BiNO4 (Aem2)

The starting structure is a calculated one, made by putting other elements into a structure from the Materials Project or the Crystallography Open Database and relaxing it with the learned potential PET-OMat.

Method
We optimised the atoms and lattice with plane-wave HSE06+D3 in VASP, keeping the symmetry. For comparison we relaxed it with r2SCAN+D3(BJ) (our DFT code) and the machine-learned potential MACE-MPA-0+D3(BJ).

Computing times, on virtual CPUs of a shared AMD EPYC server
Method | k-points | One run
HSE06+D3 (VASP) | 2×4×4 | not given
r2SCAN+D3(BJ) (our DFT code) | 3×6×6 | 46 s on 1 CPU
r2SCAN+D3(BJ)-ATM (our DFT code) | 3×6×6 | 27 s on 1 CPU
HISS+SOC (our DFT code) | 2×4×4 | 5.3 min on 2 CPUs
MACE-MPA-0+D3(BJ) | n/a | under 1 s on 1 CPU
One run is the wall time to compute the 12-atom cell from scratch, at fixed geometry with those k-points, plus any analysis of its bands, orbitals and charges, which differs between methods. Semilocal runs correct the energies, forces and stresses of HSE06+D3 (VASP) for a coarse k-mesh, and a single run's time leaves them out.

Spin-orbit coupling is left out of the properties listed below, though the crystal holds Bi. HSE06+D3 (VASP): In tests on layered crystals, this functional mostly had a layer's own lattice within 1%, but put the layers 2 to 3% too far apart. The HSE06+D3 k-mesh is coarse, which can put its gap about 0.05 eV off.

Structure
The crystal is orthorhombic (Aem2). Its primitive cell in POSCAR format:
BiNO4
1.0
9.7972 0 0
0 2.8694 2.9002
0 -2.8694 2.9002
N O Bi
2 8 2
Direct
0.3479 0.4077 0.9077
0.6521 0.9077 0.4077
0 0.8016 0.8016
0 0.3016 0.3016
0.4514 0.299 0.799
0.5486 0.799 0.299
0.2873 0.6586 0.7842
0.7127 0.7842 0.6586
0.7127 0.1586 0.2842
0.2873 0.2842 0.1586
0.1232 0.7552 0.2552
0.8768 0.2552 0.7552

Properties
Property | HSE06+D3 | r2SCAN+D3(BJ) | MACE-MPA-0+D3(BJ)
Band gap (eV) | 4.33 | 3.36 | n/a
Formation energy (eV/atom) | n/a | −0.742 | −0.942
Volume per atom (Å³) | 13.59 | 13.23 | 13.33
Bulk modulus (GPa) | n/a | n/a | 37
Harmonic-mean electron mass (m_e) | n/a | 0.887 | n/a

In HSE06+D3 the gap is indirect.

Stability
At 0 K, rVV10 in our DFT code finds no imaginary vibration at the zone centre, though MACE-MPA-0+D3(BJ) finds a vibration that is very soft or unstable.